Relaxed structures: GaAs

Films of GaAs with (100) faces were cut to different thicknesses. Each has the bulk's composition, and bare surfaces. The in-plane lattice was held at the bulk's, and all atoms relaxed.

GaAs (P42/mnm), relaxed in HSE06:
{"group": "P4_2/mnm", "cell": {"a": 6.944, "c": 4.02}, "sites": [["As", "4g", 0.1822, 0.8178, 0], ["Ga", "4f", 0.1759, 0.1759, 0]]}

GaAs (P42/mnm), relaxed in r2SCAN+D3(BJ):
{"group": "P4_2/mnm", "cell": {"a": 6.884, "c": 3.995}, "sites": [["As", "4g", 0.1831, 0.8169, 0], ["Ga", "4f", 0.1756, 0.1756, 0]]}

The (100) surface of GaAs (P42/mnm), 6.9 Å film, relaxed in HSE06:
8
Lattice="6.9437 0 0 0 4.0197 0 0 0 17.4831" pbc="T T F"
As 2.129 2.01 6.389
Ga 4.409 2.01 7.057
As 5.724 0 7.39
Ga 1.344 0 7.569
Ga 5.6 0 9.914
As 1.22 0 10.093
Ga 2.534 2.01 10.426
As 4.815 2.01 11.094

The (100) surface of GaAs (P42/mnm), 6.9 Å film, relaxed in PBEsol:
8
Lattice="6.9157 0 0 0 4.0031 0 0 0 17.4831" pbc="T T F"
As 2.122 2.002 6.465
Ga 4.401 2.002 7.124
As 5.741 0 7.318
Ga 1.362 0 7.662
Ga 5.554 0 9.822
As 1.175 0 10.165
Ga 2.515 2.002 10.359
As 4.794 2.002 11.018

The (100) surface of GaAs (P42/mnm), 6.9 Å film, relaxed in r2SCAN:
8
Lattice="6.9257 0 0 0 4.0102 0 0 0 17.4831" pbc="T T F"
As 2.117 2.005 6.397
Ga 4.391 2.005 7.06
As 5.7 0 7.388
Ga 1.33 0 7.57
Ga 5.596 0 9.913
As 1.226 0 10.095
Ga 2.535 2.005 10.423
As 4.809 2.005 11.086

The (100) surface of GaAs (P42/mnm), 6.9 Å film, relaxed in r2SCAN+D3(BJ):
8
Lattice="6.8835 0 0 0 3.9956 0 0 0 17.4831" pbc="T T F"
As 2.085 1.998 6.381
Ga 4.35 1.998 7.057
As 5.652 0 7.399
Ga 1.315 0 7.564
Ga 5.568 0 9.919
As 1.231 0 10.084
Ga 2.534 1.998 10.426
As 4.798 1.998 11.102

The (100) surface of GaAs (P42/mnm), 10.4 Å film, relaxed in HSE06:
12
Lattice="6.9437 0 0 0 4.0197 0 0 0 20.9417" pbc="T T F"
As 2.148 2.01 6.317
Ga 4.406 2.01 7.059
As 5.734 0 7.429
Ga 1.393 0 7.515
Ga 5.786 0 9.943
As 1.322 0 10.016
As 4.794 2.01 10.925
Ga 2.314 2.01 10.999
Ga 4.864 2.01 13.427
As 2.262 2.01 13.513
Ga 0.934 0 13.883
As 5.62 0 14.624

The (100) surface of GaAs (P42/mnm), 10.4 Å film, relaxed in PBEsol:
12
Lattice="6.9157 0 0 0 4.0031 0 0 0 20.9417" pbc="T T F"
As 2.143 2.002 6.372
Ga 4.398 2.002 7.108
As 5.743 0 7.405
Ga 1.41 0 7.58
Ga 5.73 0 9.908
As 1.28 0 10.063
As 4.738 2.002 10.879
Ga 2.272 2.002 11.034
Ga 4.868 2.002 13.362
As 2.285 2.002 13.536
Ga 0.941 0 13.834
As 5.601 0 14.569

The (100) surface of GaAs (P42/mnm), 10.4 Å film, relaxed in r2SCAN:
12
Lattice="6.9257 0 0 0 4.0102 0 0 0 20.9417" pbc="T T F"
As 2.144 2.005 6.344
Ga 4.394 2.005 7.076
As 5.719 0 7.426
Ga 1.386 0 7.531
Ga 5.771 0 9.938
As 1.319 0 10.027
As 4.782 2.005 10.915
Ga 2.308 2.005 11.004
Ga 4.849 2.005 13.411
As 2.256 2.005 13.515
Ga 0.931 0 13.866
As 5.607 0 14.598

The (100) surface of GaAs (P42/mnm), 10.4 Å film, relaxed in r2SCAN+D3(BJ):
12
Lattice="6.8835 0 0 0 3.9956 0 0 0 20.9417" pbc="T T F"
As 2.119 1.998 6.337
Ga 4.358 1.998 7.086
As 5.677 0 7.443
Ga 1.375 0 7.531
Ga 5.75 0 9.945
As 1.33 0 10.019
As 4.772 1.998 10.922
Ga 2.308 1.998 10.996
Ga 4.816 1.998 13.411
As 2.235 1.998 13.499
Ga 0.916 0 13.856
As 5.561 0 14.605

The (100) surface of GaAs (P42/mnm), 13.8 Å film, relaxed in HSE06:
16
Lattice="6.9437 0 0 0 4.0197 0 0 0 24.4003" pbc="T T F"
As 2.06 2.01 6.297
Ga 4.314 2.01 7.052
As 5.642 0 7.436
Ga 1.309 0 7.499
Ga 5.729 0 9.948
As 1.257 0 10
As 4.721 2.01 10.921
Ga 2.228 2.01 10.991
Ga 4.715 2.01 13.409
As 2.223 2.01 13.48
As 5.687 0 14.4
Ga 1.215 0 14.452
Ga 5.635 0 16.902
As 1.302 0 16.965
Ga 2.63 2.01 17.349
As 4.884 2.01 18.104

The (100) surface of GaAs (P42/mnm), 13.8 Å film, relaxed in PBEsol:
16
Lattice="6.9157 0 0 0 4.0031 0 0 0 24.4003" pbc="T T F"
As 2.041 2.002 6.339
Ga 4.288 2.002 7.106
As 5.629 0 7.439
Ga 1.309 0 7.552
Ga 5.684 0 9.94
As 1.23 0 10.037
As 4.678 2.002 10.905
Ga 2.199 2.002 11.019
Ga 4.717 2.002 13.382
As 2.238 2.002 13.496
As 5.686 0 14.363
Ga 1.232 0 14.46
Ga 5.606 0 16.848
As 1.287 0 16.962
Ga 2.628 2.002 17.294
As 4.875 2.002 18.061

The (100) surface of GaAs (P42/mnm), 13.8 Å film, relaxed in r2SCAN:
16
Lattice="6.9257 0 0 0 4.0102 0 0 0 24.4003" pbc="T T F"
As 2.048 2.005 6.328
Ga 4.294 2.005 7.075
As 5.618 0 7.442
Ga 1.294 0 7.52
As 1.251 0 10.017
Ga 5.711 0 9.951
As 4.705 2.005 10.916
Ga 2.218 2.005 11.003
Ga 4.708 2.005 13.398
As 2.221 2.005 13.485
Ga 1.215 0 14.449
As 5.675 0 14.383
Ga 5.632 0 16.88
As 1.308 0 16.959
Ga 2.632 2.005 17.325
As 4.878 2.005 18.072

The (100) surface of GaAs (P42/mnm), 13.8 Å film, relaxed in r2SCAN+D3(BJ):
16
Lattice="6.8835 0 0 0 3.9956 0 0 0 24.4003" pbc="T T F"
As 2.019 1.998 6.331
Ga 4.254 1.998 7.094
Ga 1.278 0 7.529
As 5.572 0 7.465
As 1.255 0 10.017
Ga 5.683 0 9.965
As 4.687 1.998 10.927
Ga 2.21 1.998 11.001
Ga 4.673 1.998 13.399
As 2.197 1.998 13.473
Ga 1.2 0 14.435
As 5.628 0 14.383
As 1.311 0 16.935
Ga 5.606 0 16.871
Ga 2.63 1.998 17.306
As 4.864 1.998 18.069

The (100) surface of GaAs (P42/mnm), 17.3 Å film, relaxed in HSE06:
20
Lattice="6.9437 0 0 0 4.0197 0 0 0 27.8589" pbc="T T F"
As 2.11 2.01 6.288
Ga 4.364 2.01 7.045
As 5.691 0 7.431
Ga 1.359 0 7.49
Ga 5.78 0 9.945
As 1.309 0 9.991
As 4.772 2.01 10.919
Ga 2.277 2.01 10.986
Ga 4.748 2.01 13.407
As 2.265 2.01 13.473
As 5.737 0 14.386
Ga 1.277 0 14.452
As 1.301 0 16.94
Ga 5.748 0 16.873
Ga 2.308 2.01 17.914
As 4.781 2.01 17.868
As 2.219 2.01 20.428
Ga 4.831 2.01 20.369
Ga 0.892 0 20.814
As 5.582 0 21.571

The (100) surface of GaAs (P42/mnm), 17.3 Å film, relaxed in PBEsol:
20
Lattice="6.9157 0 0 0 4.0031 0 0 0 27.8589" pbc="T T F"
As 2.095 2.002 6.334
Ga 4.341 2.002 7.106
As 5.681 0 7.445
Ga 1.363 0 7.547
Ga 5.743 0 9.947
As 1.29 0 10.031
As 4.739 2.002 10.917
Ga 2.256 2.002 11.017
Ga 4.749 2.002 13.394
As 2.278 2.002 13.494
As 5.736 0 14.365
Ga 1.291 0 14.465
Ga 5.714 0 16.842
As 1.281 0 16.942
As 4.748 2.002 17.828
Ga 2.285 2.002 17.912
Ga 4.821 2.002 20.312
As 2.223 2.002 20.414
Ga 0.883 0 20.753
As 5.553 0 21.525

The (100) surface of GaAs (P42/mnm), 17.3 Å film, relaxed in r2SCAN:
20
Lattice="6.9257 0 0 0 4.0102 0 0 0 27.8589" pbc="T T F"
As 2.103 2.005 6.327
Ga 4.348 2.005 7.074
As 5.672 0 7.444
Ga 1.349 0 7.518
As 1.307 0 10.015
Ga 5.767 0 9.954
As 4.761 2.005 10.921
Ga 2.27 2.005 11.004
Ga 4.743 2.005 13.402
As 2.266 2.005 13.485
As 5.729 0 14.374
Ga 1.28 0 14.456
As 1.298 0 16.938
Ga 5.733 0 16.855
As 4.77 2.005 17.844
Ga 2.304 2.005 17.905
Ga 4.812 2.005 20.341
As 2.209 2.005 20.415
Ga 0.886 0 20.785
As 5.565 0 21.532

The (100) surface of GaAs (P42/mnm), 17.3 Å film, relaxed in r2SCAN+D3(BJ):
20
Lattice="6.8835 0 0 0 3.9956 0 0 0 27.8589" pbc="T T F"
As 2.075 1.998 6.337
Ga 4.309 1.998 7.102
Ga 1.333 0 7.535
As 5.627 0 7.475
As 1.314 0 10.023
Ga 5.742 0 9.976
As 4.746 1.998 10.94
Ga 2.267 1.998 11.011
Ga 4.714 1.998 13.41
As 2.248 1.998 13.482
Ga 1.272 0 14.449
As 5.689 0 14.377
Ga 5.709 0 16.848
As 1.305 0 16.919
As 4.756 1.998 17.836
Ga 2.3 1.998 17.883
Ga 4.775 1.998 20.324
As 2.185 1.998 20.384
Ga 0.867 0 20.757
As 5.516 0 21.522
